Relaxed structures: ReB2

A uniaxial stress strained ReB2 along [0001]. Positive strain is tensile. The atoms and the rest of the lattice relaxed, so that the only stress is the imposed one.

ReB2 (P63/mmc), -1% uniaxial strain along [0001], relaxed in PBEsol (our DFT code):
{"group": "P6_3/mmc", "cell": {"a": 2.896, "c": 7.375}, "sites": [["B", "4f", "1/3", "2/3", 0.5485], ["Re", "2c", "1/3", "2/3", 0.25]]}

ReB2 (P63/mmc), -1% uniaxial strain along [0001], relaxed in PBE (GPAW):
{"group": "P6_3/mmc", "cell": {"a": 2.915, "c": 7.418}, "sites": [["B", "4f", "1/3", "2/3", 0.548], ["Re", "2c", "1/3", "2/3", 0.25]]}

ReB2 (P63/mmc), -1% uniaxial strain along [0001], relaxed in r2SCAN (our DFT code):
{"group": "P6_3/mmc", "cell": {"a": 2.908, "c": 7.383}, "sites": [["B", "4f", "1/3", "2/3", 0.5484], ["Re", "2c", "1/3", "2/3", 0.25]]}

ReB2 (P63/mmc), -0.5% uniaxial strain along [0001], relaxed in PBEsol (our DFT code):
{"group": "P6_3/mmc", "cell": {"a": 2.894, "c": 7.412}, "sites": [["B", "4f", "1/3", "2/3", 0.5484], ["Re", "2c", "1/3", "2/3", 0.25]]}

ReB2 (P63/mmc), -0.5% uniaxial strain along [0001], relaxed in PBE (GPAW):
{"group": "P6_3/mmc", "cell": {"a": 2.913, "c": 7.456}, "sites": [["B", "4f", "1/3", "2/3", 0.5478], ["Re", "2c", "1/3", "2/3", 0.25]]}

ReB2 (P63/mmc), -0.5% uniaxial strain along [0001], relaxed in r2SCAN (our DFT code):
{"group": "P6_3/mmc", "cell": {"a": 2.906, "c": 7.42}, "sites": [["B", "4f", "1/3", "2/3", 0.5482], ["Re", "2c", "1/3", "2/3", 0.25]]}

ReB2 (P63/mmc), +0.5% uniaxial strain along [0001], relaxed in PBEsol (our DFT code):
{"group": "P6_3/mmc", "cell": {"a": 2.89, "c": 7.487}, "sites": [["B", "4f", "1/3", "2/3", 0.5481], ["Re", "2c", "1/3", "2/3", 0.25]]}

ReB2 (P63/mmc), +0.5% uniaxial strain along [0001], relaxed in PBE (GPAW):
{"group": "P6_3/mmc", "cell": {"a": 2.908, "c": 7.531}, "sites": [["B", "4f", "1/3", "2/3", 0.5475], ["Re", "2c", "1/3", "2/3", 0.25]]}

ReB2 (P63/mmc), +0.5% uniaxial strain along [0001], relaxed in r2SCAN (our DFT code):
{"group": "P6_3/mmc", "cell": {"a": 2.902, "c": 7.495}, "sites": [["B", "4f", "1/3", "2/3", 0.5479], ["Re", "2c", "1/3", "2/3", 0.25]]}

ReB2 (P63/mmc), +1% uniaxial strain along [0001], relaxed in PBEsol (our DFT code):
{"group": "P6_3/mmc", "cell": {"a": 2.887, "c": 7.524}, "sites": [["B", "4f", "1/3", "2/3", 0.548], ["Re", "2c", "1/3", "2/3", 0.25]]}

ReB2 (P63/mmc), +1% uniaxial strain along [0001], relaxed in PBE (GPAW):
{"group": "P6_3/mmc", "cell": {"a": 2.906, "c": 7.568}, "sites": [["B", "4f", "1/3", "2/3", 0.5473], ["Re", "2c", "1/3", "2/3", 0.25]]}

ReB2 (P63/mmc), +1% uniaxial strain along [0001], relaxed in r2SCAN (our DFT code):
{"group": "P6_3/mmc", "cell": {"a": 2.9, "c": 7.532}, "sites": [["B", "4f", "1/3", "2/3", 0.5478], ["Re", "2c", "1/3", "2/3", 0.25]]}

ReB2 (P63/mmc), +1% uniaxial strain along [0001], other dimensions held, relaxed in PBEsol (our DFT code):
{"group": "P6_3/mmc", "cell": {"a": 2.892, "c": 7.524}, "sites": [["B", "4f", "1/3", "2/3", 0.548], ["Re", "2c", "1/3", "2/3", 0.25]]}

ReB2 (P63/mmc), +1% uniaxial strain along [0001], other dimensions held, relaxed in PBE (GPAW):
{"group": "P6_3/mmc", "cell": {"a": 2.911, "c": 7.568}, "sites": [["B", "4f", "1/3", "2/3", 0.5473], ["Re", "2c", "1/3", "2/3", 0.25]]}

ReB2 (P63/mmc), +1% uniaxial strain along [0001], other dimensions held, relaxed in r2SCAN (our DFT code):
{"group": "P6_3/mmc", "cell": {"a": 2.904, "c": 7.532}, "sites": [["B", "4f", "1/3", "2/3", 0.5478], ["Re", "2c", "1/3", "2/3", 0.25]]}
